Relaxed structures: Al3PSb2

Films of Al3PSb2 with (100) faces were cut to different thicknesses. Each has the bulk's composition, and bare surfaces. Indices refer to the conventional cell of the ordered crystal (Imm2). On the cubic axes of the simpler crystal in which P and Sb aren't told apart, (100) is of the type {110}. The in-plane lattice was held at the bulk's, and all atoms relaxed.

The (100) surface of Al3PSb2 (Imm2), 4.2 Å film, relaxed in PBEsol (VASP):
12
Lattice="5.9161 0 0 0 12.5764 0 0 0 15.097" pbc="T T F"
Sb 1.735 4.131 6.093
Sb 1.735 8.446 6.093
P 1.724 0 6.554
Al 2.817 6.288 7.199
Al 2.65 1.981 7.376
Al 2.65 10.595 7.376
Al 5.608 4.307 7.721
Al 5.608 8.269 7.721
Al 5.775 0 7.898
P 4.682 6.288 8.543
Sb 4.693 2.157 9.004
Sb 4.693 10.419 9.004

The (100) surface of Al3PSb2 (Imm2), 6.3 Å film, relaxed in PBEsol (VASP):
18
Lattice="5.9161 0 0 0 12.5764 0 0 0 17.1941" pbc="T T F"
Sb 1.439 4.215 6.18
Sb 1.439 8.361 6.18
P 1.484 0 6.427
Al 2.624 1.959 6.942
Al 2.624 10.617 6.942
Al 2.883 6.288 6.988
Al 0.491 0 8.597
Sb 4.699 2.087 8.597
Al 0.207 4.372 8.597
P 4.643 6.288 8.597
Al 0.207 8.204 8.597
Sb 4.699 10.489 8.597
Al 2.883 6.288 10.206
Al 2.624 1.959 10.252
Al 2.624 10.617 10.252
P 1.484 0 10.767
Sb 1.439 4.215 11.014
Sb 1.439 8.361 11.014

The (100) surface of Al3PSb2 (Imm2), 8.4 Å film, relaxed in PBEsol (VASP):
24
Lattice="5.9161 0 0 0 12.5764 0 0 0 19.2911" pbc="T T F"
Sb 1.464 4.21 6.129
Sb 1.464 8.367 6.129
P 1.444 0 6.467
Al 2.556 1.958 7.044
Al 2.556 10.618 7.044
Al 2.781 6.288 7.138
Al 0.08 4.349 8.423
Al 0.08 8.228 8.423
Al 0.38 0 8.565
Sb 4.609 2.073 8.676
P 4.598 6.288 8.655
Sb 4.609 10.504 8.676
P 1.64 0 10.636
Sb 1.651 4.216 10.615
Sb 1.651 8.361 10.615
Al 3.339 6.288 10.726
Al 3.038 1.94 10.868
Al 3.038 10.637 10.868
Al 5.739 0 12.153
Al 5.515 4.33 12.247
Al 5.515 8.247 12.247
P 4.402 6.288 12.824
Sb 4.422 2.079 13.162
Sb 4.422 10.498 13.162

The (100) surface of Al3PSb2 (Imm2), 10.5 Å film, relaxed in PBEsol (VASP):
30
Lattice="5.9161 0 0 0 12.5764 0 0 0 21.3881" pbc="T T F"
Sb 1.422 4.221 6.154
Sb 1.422 8.356 6.154
P 1.392 0 6.527
Al 2.52 1.964 7.03
Al 2.52 10.612 7.03
Al 2.756 6.288 7.136
Al 0.072 4.374 8.47
Al 0.072 8.203 8.47
Al 0.339 0 8.638
Sb 4.608 2.094 8.594
Sb 4.608 10.482 8.594
P 4.569 6.288 8.655
P 1.597 0 10.694
Al 2.958 1.965 10.694
Sb 1.565 4.253 10.694
Al 3.312 6.288 10.694
Sb 1.565 8.324 10.694
Al 2.958 10.611 10.694
P 4.569 6.288 12.733
Al 0.339 0 12.75
Sb 4.608 2.094 12.794
Sb 4.608 10.482 12.794
Al 0.072 4.374 12.918
Al 0.072 8.203 12.918
Al 2.756 6.288 14.252
Al 2.52 1.964 14.358
Al 2.52 10.612 14.358
P 1.392 0 14.861
Sb 1.422 4.221 15.234
Sb 1.422 8.356 15.234
